Relaxed structures: NbAs

Biaxial strain was applied to NbAs in the (100) plane. Positive strain is tensile. The atoms and the rest of the lattice relaxed, so that the only stress is the imposed one.

NbAs (I41md), relaxed in SOGGA11 (VASP):
{"group": "I4_1md", "cell": {"a": 3.464, "c": 11.841}, "sites": [["As", "4a", 0, 0, 0.3333], ["Nb", "4a", 0, 0, 0.7507]]}

NbAs (I41md), relaxed in BLYP (VASP):
{"group": "I4_1md", "cell": {"a": 3.53, "c": 12.097}, "sites": [["As", "4a", 0, 0, 0.3333], ["Nb", "4a", 0, 0, 0.7507]]}

NbAs (I41md), relaxed in HISS+SOC (our DFT code):
{"group": "I4_1md", "cell": {"a": 3.429, "c": 11.624}, "sites": [["As", "4a", 0, 0, 0.3331], ["Nb", "4a", 0, 0, 0.7509]]}

NbAs (I41md), -2.4% biaxial strain in the (100) plane, relaxed in r2SCAN (our DFT code):
{"group": "Imm2", "cell": {"a": 3.373, "b": 3.537, "c": 11.5}, "sites": [["As", "2a", 0, 0, 0.4182], ["As", "2b", 0, 0.5, 0.1668], ["Nb", "2a", 0, 0, 0.9994], ["Nb", "2b", 0, 0.5, 0.7476]]}

NbAs (I41md), -2.4% biaxial strain in the (100) plane, relaxed in PBEsol (our DFT code):
{"group": "Imm2", "cell": {"a": 3.358, "b": 3.523, "c": 11.308}, "sites": [["As", "2a", 0, 0, 0.4189], ["As", "2b", 0, 0.5, 0.1673], ["Nb", "2a", 0, 0, 0.9988], ["Nb", "2b", 0, 0.5, 0.747]]}

NbAs (I41md), -2.4% biaxial strain in the (100) plane, relaxed in SOGGA11 (VASP):
{"group": "Imm2", "cell": {"a": 3.381, "b": 3.545, "c": 11.556}, "sites": [["As", "2a", 0, 0, 0.418], ["As", "2b", 0, 0.5, 0.1667], ["Nb", "2a", 0, 0, 0.9995], ["Nb", "2b", 0, 0.5, 0.7477]]}

NbAs (I41md), -2.4% biaxial strain in the (100) plane, relaxed in HSE06 (our DFT code):
{"group": "Imm2", "cell": {"a": 3.357, "b": 3.519, "c": 11.382}, "sites": [["As", "2a", 0, 0, 0.4184], ["As", "2b", 0, 0.5, 0.1669], ["Nb", "2a", 0, 0, 0.9991], ["Nb", "2b", 0, 0.5, 0.7477]]}

NbAs (I41md), -2.4% biaxial strain in the (100) plane, relaxed in HISS+SOC (our DFT code):
{"group": "Imm2", "cell": {"a": 3.346, "b": 3.502, "c": 11.348}, "sites": [["As", "2a", 0, 0, 0.4183], ["As", "2b", 0, 0.5, 0.167], ["Nb", "2a", 0, 0, 0.9988], ["Nb", "2b", 0, 0.5, 0.7478]]}

NbAs (I41md), -1.2% biaxial strain in the (100) plane, relaxed in r2SCAN (our DFT code):
{"group": "Imm2", "cell": {"a": 3.415, "b": 3.494, "c": 11.642}, "sites": [["As", "2a", 0, 0, 0.4174], ["As", "2b", 0, 0.5, 0.1669], ["Nb", "2a", 0, 0, 0.9993], ["Nb", "2b", 0, 0.5, 0.7484]]}

NbAs (I41md), -1.2% biaxial strain in the (100) plane, relaxed in PBEsol (our DFT code):
{"group": "Imm2", "cell": {"a": 3.399, "b": 3.481, "c": 11.447}, "sites": [["As", "2a", 0, 0, 0.4181], ["As", "2b", 0, 0.5, 0.1673], ["Nb", "2a", 0, 0, 0.9987], ["Nb", "2b", 0, 0.5, 0.7479]]}

NbAs (I41md), -1.2% biaxial strain in the (100) plane, relaxed in SOGGA11 (VASP):
{"group": "Imm2", "cell": {"a": 3.422, "b": 3.502, "c": 11.698}, "sites": [["As", "2a", 0, 0, 0.4173], ["As", "2b", 0, 0.5, 0.1667], ["Nb", "2a", 0, 0, 0.9994], ["Nb", "2b", 0, 0.5, 0.7485]]}

NbAs (I41md), -1.2% biaxial strain in the (100) plane, relaxed in HSE06 (our DFT code):
{"group": "Imm2", "cell": {"a": 3.398, "b": 3.479, "c": 11.522}, "sites": [["As", "2a", 0, 0, 0.4177], ["As", "2b", 0, 0.5, 0.167], ["Nb", "2a", 0, 0, 0.9991], ["Nb", "2b", 0, 0.5, 0.7482]]}

NbAs (I41md), -1.2% biaxial strain in the (100) plane, relaxed in HISS+SOC (our DFT code):
{"group": "Imm2", "cell": {"a": 3.387, "b": 3.463, "c": 11.487}, "sites": [["As", "2a", 0, 0, 0.4176], ["As", "2b", 0, 0.5, 0.1669], ["Nb", "2a", 0, 0, 0.9993], ["Nb", "2b", 0, 0.5, 0.7481]]}

NbAs (I41md), +1.2% biaxial strain in the (100) plane, relaxed in r2SCAN (our DFT code):
{"group": "Imm2", "cell": {"a": 3.418, "b": 3.498, "c": 11.924}, "sites": [["As", "2a", 0, 0, 0.5837], ["As", "2b", 0, 0.5, 0.3332], ["Nb", "2a", 0, 0, 0.001], ["Nb", "2b", 0, 0.5, 0.7501]]}

NbAs (I41md), +1.2% biaxial strain in the (100) plane, relaxed in PBEsol (our DFT code):
{"group": "Imm2", "cell": {"a": 3.4, "b": 3.482, "c": 11.725}, "sites": [["As", "2a", 0, 0, 0.5834], ["As", "2b", 0, 0.5, 0.3327], ["Nb", "2a", 0, 0, 0.0014], ["Nb", "2b", 0, 0.5, 0.7505]]}

NbAs (I41md), +1.2% biaxial strain in the (100) plane, relaxed in SOGGA11 (VASP):
{"group": "Imm2", "cell": {"a": 3.426, "b": 3.505, "c": 11.982}, "sites": [["As", "2a", 0, 0, 0.5838], ["As", "2b", 0, 0.5, 0.3333], ["Nb", "2a", 0, 0, 0.0009], ["Nb", "2b", 0, 0.5, 0.75]]}

NbAs (I41md), +1.2% biaxial strain in the (100) plane, relaxed in HSE06 (our DFT code):
{"group": "Imm2", "cell": {"a": 3.403, "b": 3.481, "c": 11.801}, "sites": [["As", "2a", 0, 0, 0.5836], ["As", "2b", 0, 0.5, 0.333], ["Nb", "2a", 0, 0, 0.0012], ["Nb", "2b", 0, 0.5, 0.7502]]}

NbAs (I41md), +1.2% biaxial strain in the (100) plane, relaxed in HISS+SOC (our DFT code):
{"group": "Imm2", "cell": {"a": 3.398, "b": 3.47, "c": 11.766}, "sites": [["As", "2a", 0, 0, 0.5836], ["As", "2b", 0, 0.5, 0.333], ["Nb", "2a", 0, 0, 0.0013], ["Nb", "2b", 0, 0.5, 0.7501]]}

NbAs (I41md), +2.4% biaxial strain in the (100) plane, relaxed in r2SCAN (our DFT code):
{"group": "Imm2", "cell": {"a": 3.386, "b": 3.539, "c": 12.066}, "sites": [["As", "2a", 0, 0, 0.5842], ["As", "2b", 0, 0.5, 0.3332], ["Nb", "2a", 0, 0, 0.0013], ["Nb", "2b", 0, 0.5, 0.7493]]}

NbAs (I41md), +2.4% biaxial strain in the (100) plane, relaxed in PBEsol (our DFT code):
{"group": "Imm2", "cell": {"a": 3.365, "b": 3.523, "c": 11.864}, "sites": [["As", "2a", 0, 0, 0.584], ["As", "2b", 0, 0.5, 0.3327], ["Nb", "2a", 0, 0, 0.0016], ["Nb", "2b", 0, 0.5, 0.7497]]}

NbAs (I41md), +2.4% biaxial strain in the (100) plane, relaxed in SOGGA11 (VASP):
{"group": "Imm2", "cell": {"a": 3.393, "b": 3.547, "c": 12.124}, "sites": [["As", "2a", 0, 0, 0.5842], ["As", "2b", 0, 0.5, 0.3333], ["Nb", "2a", 0, 0, 0.0012], ["Nb", "2b", 0, 0.5, 0.7493]]}

NbAs (I41md), +2.4% biaxial strain in the (100) plane, relaxed in BLYP (VASP):
{"group": "Imm2", "cell": {"a": 3.458, "b": 3.615, "c": 12.387}, "sites": [["As", "2a", 0, 0, 0.5841], ["As", "2b", 0, 0.5, 0.3334], ["Nb", "2a", 0, 0, 0.0013], ["Nb", "2b", 0, 0.5, 0.7492]]}

NbAs (I41md), +2.4% biaxial strain in the (100) plane, relaxed in HSE06 (our DFT code):
{"group": "Imm2", "cell": {"a": 3.363, "b": 3.522, "c": 11.941}, "sites": [["As", "2a", 0, 0, 0.5842], ["As", "2b", 0, 0.5, 0.333], ["Nb", "2a", 0, 0, 0.0014], ["Nb", "2b", 0, 0.5, 0.7494]]}

NbAs (I41md), +2.4% biaxial strain in the (100) plane, relaxed in HISS+SOC (our DFT code):
{"group": "Imm2", "cell": {"a": 3.357, "b": 3.511, "c": 11.906}, "sites": [["As", "2a", 0, 0, 0.5841], ["As", "2b", 0, 0.5, 0.333], ["Nb", "2a", 0, 0, 0.0014], ["Nb", "2b", 0, 0.5, 0.7494]]}

NbAs (I41md), +2.4% biaxial strain in the (100) plane, relaxed in rev-vdW-DF2 (CP2K):
{"group": "Imm2", "cell": {"a": 3.411, "b": 3.569, "c": 12.076}, "sites": [["As", "2a", 0, 0, 0.584], ["As", "2b", 0, 0.5, 0.3329], ["Nb", "2a", 0, 0, 0.0015], ["Nb", "2b", 0, 0.5, 0.7495]]}

NbAs (I41md), +2.4% biaxial strain in the (100) plane, other dimensions held, relaxed in r2SCAN (our DFT code):
{"group": "Imm2", "cell": {"a": 3.456, "b": 3.539, "c": 12.066}, "sites": [["As", "2a", 0, 0, 0.5837], ["As", "2b", 0, 0.5, 0.3332], ["Nb", "2a", 0, 0, 0.001], ["Nb", "2b", 0, 0.5, 0.75]]}

NbAs (I41md), +2.4% biaxial strain in the (100) plane, other dimensions held, relaxed in PBEsol (our DFT code):
{"group": "Imm2", "cell": {"a": 3.441, "b": 3.523, "c": 11.864}, "sites": [["As", "2a", 0, 0, 0.5834], ["As", "2b", 0, 0.5, 0.3328], ["Nb", "2a", 0, 0, 0.0013], ["Nb", "2b", 0, 0.5, 0.7504]]}

NbAs (I41md), +2.4% biaxial strain in the (100) plane, other dimensions held, relaxed in SOGGA11 (VASP):
{"group": "Imm2", "cell": {"a": 3.464, "b": 3.547, "c": 12.124}, "sites": [["As", "2a", 0, 0, 0.5838], ["As", "2b", 0, 0.5, 0.3333], ["Nb", "2a", 0, 0, 0.0009], ["Nb", "2b", 0, 0.5, 0.75]]}

NbAs (I41md), +2.4% biaxial strain in the (100) plane, other dimensions held, relaxed in HSE06 (our DFT code):
{"group": "Imm2", "cell": {"a": 3.439, "b": 3.522, "c": 11.941}, "sites": [["As", "2a", 0, 0, 0.5836], ["As", "2b", 0, 0.5, 0.3331], ["Nb", "2a", 0, 0, 0.0012], ["Nb", "2b", 0, 0.5, 0.7501]]}

NbAs (I41md), +2.4% biaxial strain in the (100) plane, other dimensions held, relaxed in HISS+SOC (our DFT code):
{"group": "Imm2", "cell": {"a": 3.428, "b": 3.511, "c": 11.906}, "sites": [["As", "2a", 0, 0, 0.5837], ["As", "2b", 0, 0.5, 0.3331], ["Nb", "2a", 0, 0, 0.0013], ["Nb", "2b", 0, 0.5, 0.75]]}
